Relaxed structures: PdGa5

In PdGa5, one Pd atom in 4 was replaced by Ni or Au. All runs used one cell of 24 atoms, in which the atoms and the lattice relaxed.

PdGa5 (I4/mcm), relaxed in AM05 (SIESTA):
{"group": "I4/mcm", "cell": {"a": 6.394, "c": 9.979}, "sites": [["Ga", "4c", 0, 0, 0], ["Ga", "16l", 0.146, 0.354, 0.1393], ["Pd", "4a", 0, 0, 0.25]]}

Ni substituting for Pd in PdGa5 (I4/mcm), 1 in 4, relaxed in r2SCAN (VASP):
{"group": "P422", "cell": {"a": 6.39, "c": 9.844}, "sites": [["Ga", "2g", 0, 0, 0.2559], ["Ga", "2h", 0.5, 0.5, 0.2507], ["Ga", "8p", 0.1422, 0.3463, 0.6074], ["Ga", "8p", 0.1436, 0.3539, 0.8878], ["Ni", "1b", 0, 0, 0.5], ["Pd", "1a", 0, 0, 0], ["Pd", "1c", 0.5, 0.5, 0], ["Pd", "1d", 0.5, 0.5, 0.5]]}

Ni substituting for Pd in PdGa5 (I4/mcm), 1 in 4, relaxed in AM05 (SIESTA):
{"group": "P422", "cell": {"a": 6.35, "c": 9.904}, "sites": [["Ga", "2g", 0, 0, 0.2558], ["Ga", "2h", 0.5, 0.5, 0.2509], ["Ga", "8p", 0.1429, 0.3457, 0.6079], ["Ga", "8p", 0.1447, 0.353, 0.8877], ["Ni", "1b", 0, 0, 0.5], ["Pd", "1a", 0, 0, 0], ["Pd", "1c", 0.5, 0.5, 0], ["Pd", "1d", 0.5, 0.5, 0.5]]}

Au substituting for Pd in PdGa5 (I4/mcm), 1 in 4, relaxed in r2SCAN (VASP):
{"group": "P422", "cell": {"a": 6.456, "c": 9.987}, "sites": [["Au", "1b", 0, 0, 0.5], ["Ga", "2g", 0, 0, 0.247], ["Ga", "2h", 0.5, 0.5, 0.2481], ["Ga", "8p", 0.1454, 0.3551, 0.8908], ["Ga", "8p", 0.1487, 0.3627, 0.6141], ["Pd", "1a", 0, 0, 0], ["Pd", "1c", 0.5, 0.5, 0], ["Pd", "1d", 0.5, 0.5, 0.5]]}

Au substituting for Pd in PdGa5 (I4/mcm), 1 in 4, relaxed in PBEsol (VASP):
{"group": "P422", "cell": {"a": 6.41, "c": 9.999}, "sites": [["Au", "1b", 0, 0, 0.5], ["Ga", "2g", 0, 0, 0.247], ["Ga", "2h", 0.5, 0.5, 0.2482], ["Ga", "8p", 0.146, 0.3544, 0.8901], ["Ga", "8p", 0.1493, 0.3617, 0.6145], ["Pd", "1a", 0, 0, 0], ["Pd", "1c", 0.5, 0.5, 0], ["Pd", "1d", 0.5, 0.5, 0.5]]}

Au substituting for Pd in PdGa5 (I4/mcm), 1 in 4, relaxed in AM05 (SIESTA):
{"group": "P422", "cell": {"a": 6.422, "c": 10.058}, "sites": [["Au", "1b", 0, 0, 0.5], ["Ga", "2g", 0, 0, 0.2464], ["Ga", "2h", 0.5, 0.5, 0.2481], ["Ga", "8p", 0.1465, 0.354, 0.8901], ["Ga", "8p", 0.1497, 0.3612, 0.6143], ["Pd", "1a", 0, 0, 0], ["Pd", "1c", 0.5, 0.5, 0], ["Pd", "1d", 0.5, 0.5, 0.5]]}
